Relaxed structures: Ge2Sb2Te5

Biaxial strain was applied to Ge2Sb2Te5 in the (001) plane. Positive strain is tensile. Indices refer to the conventional cell of the ordered crystal (Cm). The atoms and the rest of the lattice relaxed, so that the only stress is the imposed one.

Ge2Sb2Te5 (Cm), -2% biaxial strain in the (001) plane, relaxed in PBE (VASP):
{"group": "Cm", "cell": {"a": 13.397, "b": 5.995, "c": 9.55, "beta": 132.99}, "sites": [["Ge", "2a", 0.0127, 0.5, 0.0226], ["Ge", "2a", 0.4211, 0.5, 0.6398], ["Sb", "2a", 0.1863, 0.5, 0.794], ["Sb", "2a", 0.3202, 0, 0.2126], ["Te", "2a", 0.0992, 0.5, 0.3846], ["Te", "2a", 0.1925, 0, 0.784], ["Te", "2a", 0.2857, 0.5, 0.1852], ["Te", "2a", 0.3903, 0, 0.5915], ["Te", "2a", 0.4919, 0.5, 0.9858]]}

Ge2Sb2Te5 (Cm), -1% biaxial strain in the (001) plane, relaxed in PBE (VASP):
{"group": "Cm", "cell": {"a": 13.534, "b": 6.057, "c": 9.599, "beta": 133.59}, "sites": [["Ge", "2a", 0.079, 0, 0.3588], ["Ge", "2a", 0.4867, 0, 0.9781], ["Sb", "2a", 0.1807, 0.5, 0.7907], ["Sb", "2a", 0.3144, 0, 0.2063], ["Te", "2a", 0.007, 0, 0.0125], ["Te", "2a", 0.1073, 0.5, 0.4074], ["Te", "2a", 0.2144, 0, 0.8144], ["Te", "2a", 0.3085, 0.5, 0.2155], ["Te", "2a", 0.4019, 0, 0.6164]]}

Ge2Sb2Te5 (Cm), +1% biaxial strain in the (001) plane, relaxed in PBE (VASP):
{"group": "Cm", "cell": {"a": 13.806, "b": 6.179, "c": 9.699, "beta": 134.62}, "sites": [["Ge", "2a", 0.0142, 0.5, 0.0066], ["Ge", "2a", 0.4217, 0.5, 0.1998], ["Sb", "2a", 0.185, 0.5, 0.5753], ["Sb", "2a", 0.3183, 0, 0.4316], ["Te", "2a", 0.0952, 0.5, 0.809], ["Te", "2a", 0.189, 0, 0.5936], ["Te", "2a", 0.2843, 0.5, 0.3832], ["Te", "2a", 0.3972, 0, 0.2], ["Te", "2a", 0.4952, 0.5, 0.0009]]}

Ge2Sb2Te5 (Cm), +2% biaxial strain in the (001) plane, relaxed in PBE (VASP):
{"group": "Cm", "cell": {"a": 13.768, "b": 6.24, "c": 9.749, "beta": 134.35}, "sites": [["Ge", "2a", 0.0149, 0.5, 0.0079], ["Ge", "2a", 0.4225, 0.5, 0.1999], ["Sb", "2a", 0.1844, 0.5, 0.5739], ["Sb", "2a", 0.3179, 0, 0.4327], ["Te", "2a", 0.0935, 0.5, 0.8069], ["Te", "2a", 0.1876, 0, 0.5911], ["Te", "2a", 0.2836, 0.5, 0.3818], ["Te", "2a", 0.3994, 0, 0.2034], ["Te", "2a", 0.4963, 0.5, 0.0025]]}

Ge2Sb2Te5 (Cm), +2% biaxial strain in the (001) plane, other dimensions held, relaxed in PBE (VASP):
{"group": "Cm", "cell": {"a": 13.852, "b": 6.24, "c": 9.743, "beta": 134.32}, "sites": [["Ge", "2a", 0.0755, 0, 0.7975], ["Ge", "2a", 0.4854, 0, 0.9926], ["Sb", "2a", 0.1814, 0.5, 0.5672], ["Sb", "2a", 0.3152, 0, 0.4255], ["Te", "2a", 0.0049, 0, 0.9985], ["Te", "2a", 0.0995, 0.5, 0.7953], ["Te", "2a", 0.2182, 0, 0.6199], ["Te", "2a", 0.3117, 0.5, 0.4089], ["Te", "2a", 0.4082, 0, 0.1948]]}
